Relaxed structures: La

A uniaxial stress strained pure La along [11-20]. Positive strain is tensile. The atoms and the rest of the lattice relaxed, so that the only stress is the imposed one.

La (P63/mmc), relaxed in BLYP (Quantum ESPRESSO):
{"group": "P6_3/mmc", "cell": {"a": 3.881, "c": 6.222}, "sites": [["La", "2c", "1/3", "2/3", 0.25]]}

La (P63/mmc), relaxed in r2SCAN+D3(BJ) (VASP):
{"group": "P6_3/mmc", "cell": {"a": 3.774, "c": 5.933}, "sites": [["La", "2c", "1/3", "2/3", 0.25]]}

La (P63/mmc), -2.4% uniaxial strain along [11-20], relaxed in PBEsol (VASP) (doubtful: the k-mesh, or the interpolation on it, may be too coarse):
{"group": "Cmcm", "cell": {"a": 3.57, "b": 6.336, "c": 6.02}, "sites": [["La", "4c", 0, 0.3348, 0.25]]}

La (P63/mmc), -2.4% uniaxial strain along [11-20], relaxed in BLYP (Quantum ESPRESSO):
{"group": "Cmcm", "cell": {"a": 3.787, "b": 6.756, "c": 6.27}, "sites": [["La", "4c", 0, 0.3362, 0.25]]}

La (P63/mmc), -2.4% uniaxial strain along [11-20], relaxed in r2SCAN+D3(BJ) (VASP):
{"group": "Cmcm", "cell": {"a": 3.683, "b": 6.578, "c": 5.97}, "sites": [["La", "4c", 0, 0.3355, 0.25]]}

La (P63/mmc), -2.4% uniaxial strain along [11-20], relaxed in LDA (CP2K):
{"group": "Cmcm", "cell": {"a": 3.57, "b": 6.387, "c": 6.121}, "sites": [["La", "4c", 0, 0.3372, 0.25]]}

La (P63/mmc), -1.2% uniaxial strain along [11-20], relaxed in PBEsol (VASP) (doubtful: the k-mesh, or the interpolation on it, may be too coarse):
{"group": "Cmcm", "cell": {"a": 3.614, "b": 6.336, "c": 5.988}, "sites": [["La", "4c", 0, 0.3339, 0.25]]}

La (P63/mmc), -1.2% uniaxial strain along [11-20], relaxed in BLYP (Quantum ESPRESSO):
{"group": "Cmcm", "cell": {"a": 3.834, "b": 6.739, "c": 6.245}, "sites": [["La", "4c", 0, 0.3348, 0.25]]}

La (P63/mmc), -1.2% uniaxial strain along [11-20], relaxed in r2SCAN+D3(BJ) (VASP):
{"group": "Cmcm", "cell": {"a": 3.729, "b": 6.557, "c": 5.949}, "sites": [["La", "4c", 0, 0.3343, 0.25]]}

La (P63/mmc), -1.2% uniaxial strain along [11-20], relaxed in LDA (CP2K):
{"group": "Cmcm", "cell": {"a": 3.614, "b": 6.36, "c": 6.109}, "sites": [["La", "4c", 0, 0.3349, 0.25]]}

La (P63/mmc), +1.2% uniaxial strain along [11-20], relaxed in PBEsol (VASP) (doubtful: the k-mesh, or the interpolation on it, may be too coarse):
{"group": "Cmcm", "cell": {"a": 3.702, "b": 6.332, "c": 5.919}, "sites": [["La", "4c", 0, 0.333, 0.75]]}

La (P63/mmc), +1.2% uniaxial strain along [11-20], relaxed in BLYP (Quantum ESPRESSO):
{"group": "Cmcm", "cell": {"a": 3.927, "b": 6.702, "c": 6.199}, "sites": [["La", "4c", 0, 0.3321, 0.75]]}

La (P63/mmc), +1.2% uniaxial strain along [11-20], relaxed in r2SCAN+D3(BJ) (VASP):
{"group": "Cmcm", "cell": {"a": 3.819, "b": 6.518, "c": 5.921}, "sites": [["La", "4c", 0, 0.3327, 0.75]]}

La (P63/mmc), +1.2% uniaxial strain along [11-20], relaxed in LDA (CP2K):
{"group": "Cmcm", "cell": {"a": 3.702, "b": 6.316, "c": 6.073}, "sites": [["La", "4c", 0, 0.3321, 0.75]]}

La (P63/mmc), +2.4% uniaxial strain along [11-20], relaxed in PBEsol (VASP) (doubtful: the k-mesh, or the interpolation on it, may be too coarse):
{"group": "Cmcm", "cell": {"a": 3.746, "b": 6.324, "c": 5.896}, "sites": [["La", "4c", 0, 0.3328, 0.75]]}

La (P63/mmc), +2.4% uniaxial strain along [11-20], relaxed in BLYP (Quantum ESPRESSO):
{"group": "Cmcm", "cell": {"a": 3.974, "b": 6.683, "c": 6.179}, "sites": [["La", "4c", 0, 0.3311, 0.75]]}

La (P63/mmc), +2.4% uniaxial strain along [11-20], relaxed in r2SCAN+D3(BJ) (VASP):
{"group": "Cmcm", "cell": {"a": 3.865, "b": 6.495, "c": 5.911}, "sites": [["La", "4c", 0, 0.3321, 0.75]]}

La (P63/mmc), +2.4% uniaxial strain along [11-20], relaxed in LDA (CP2K):
{"group": "Cmcm", "cell": {"a": 3.745, "b": 6.305, "c": 6.047}, "sites": [["La", "4c", 0, 0.331, 0.75]]}

La (P63/mmc), +2.4% uniaxial strain along [11-20], other dimensions held, relaxed in PBEsol (VASP) (doubtful):
{"group": "Cmcm", "cell": {"a": 3.746, "b": 6.336, "c": 5.95}, "sites": [["La", "4c", 0, 0.3315, 0.75]]}

La (P63/mmc), +2.4% uniaxial strain along [11-20], other dimensions held, relaxed in BLYP (Quantum ESPRESSO):
{"group": "Cmcm", "cell": {"a": 3.974, "b": 6.721, "c": 6.222}, "sites": [["La", "4c", 0, 0.3315, 0.75]]}

La (P63/mmc), +2.4% uniaxial strain along [11-20], other dimensions held, relaxed in r2SCAN+D3(BJ) (VASP):
{"group": "Cmcm", "cell": {"a": 3.865, "b": 6.537, "c": 5.933}, "sites": [["La", "4c", 0, 0.3337, 0.75]]}

La (P63/mmc), +2.4% uniaxial strain along [11-20], other dimensions held, relaxed in LDA (CP2K):
{"group": "Cmcm", "cell": {"a": 3.745, "b": 6.335, "c": 6.094}, "sites": [["La", "4c", 0, 0.3312, 0.75]]}
